Relaxed structures: GaInN2

Films of GaInN2 with (10-10) faces were cut to different thicknesses. Each has the bulk's composition, and bare surfaces. Indices refer to the conventional cell of the ordered crystal (R-3m). The in-plane lattice was held at the bulk's, and all atoms relaxed.

The (10-10) surface of GaInN2 (R-3m), 3.6 Å film, relaxed in PBEsol (Quantum ESPRESSO):
16
Lattice="3.1384 0 0 0 15.4577 0 0 0 15.7176" pbc="T T F"
N 1.569 9.05 6.041
In 1.569 4.36 6.522
N 0 5.834 6.452
Ga 1.569 13.284 6.818
Ga 1.569 7.315 6.862
In 0 9.842 7.206
N 1.569 2.523 7.537
N 0 14.111 7.72
N 1.569 11.651 7.997
N 0 7.782 8.181
In 1.569 0.463 8.512
Ga 0 2.99 8.856
Ga 0 12.479 8.9
In 0 5.946 9.196
N 1.569 4.471 9.266
N 0 1.255 9.677

The (10-10) surface of GaInN2 (R-3m), 4.5 Å film, relaxed in PBEsol (Quantum ESPRESSO):
20
Lattice="3.1384 0 0 0 15.4577 0 0 0 16.6235" pbc="T T F"
N 1.569 11.172 6.053
In 1.569 6.056 6.326
N 1.569 8.255 6.413
N 1.569 1.272 6.462
In 0 9.809 6.496
Ga 1.569 12.741 6.898
Ga 0 2.036 6.997
N 0 13.632 7.623
N 0 6.119 7.872
In 1.569 0 8.312
Ga 1.569 7.729 8.312
N 0 9.339 8.752
N 0 1.826 9.001
Ga 0 13.422 9.626
Ga 1.569 2.717 9.726
In 0 5.649 10.127
N 1.569 7.203 10.211
N 1.569 14.186 10.161
In 1.569 9.402 10.297
N 1.569 4.286 10.571

The (10-10) surface of GaInN2 (R-3m), 5.4 Å film, relaxed in PBEsol (Quantum ESPRESSO):
24
Lattice="3.1384 0 0 0 15.4577 0 0 0 17.5294" pbc="T T F"
N 1.569 1.751 5.445
Ga 0 3.001 5.542
N 1.569 4.211 5.56
In 1.569 6.012 6.371
N 0 13.512 6.548
Ga 1.569 12.429 6.591
In 1.569 0.231 6.737
N 1.569 7.846 7.392
N 1.569 10.868 7.547
In 0 9.369 7.676
Ga 0 13.874 8.538
N 1.569 14.958 8.703
N 0 5.652 8.826
Ga 1.569 6.736 8.991
In 1.569 11.241 9.853
N 0 9.742 9.982
N 0 12.765 10.137
In 0 4.922 10.793
Ga 0 8.181 10.939
N 1.569 7.098 10.982
In 0 14.598 11.158
N 0 0.942 11.97
Ga 1.569 2.152 11.987
N 0 3.401 12.084
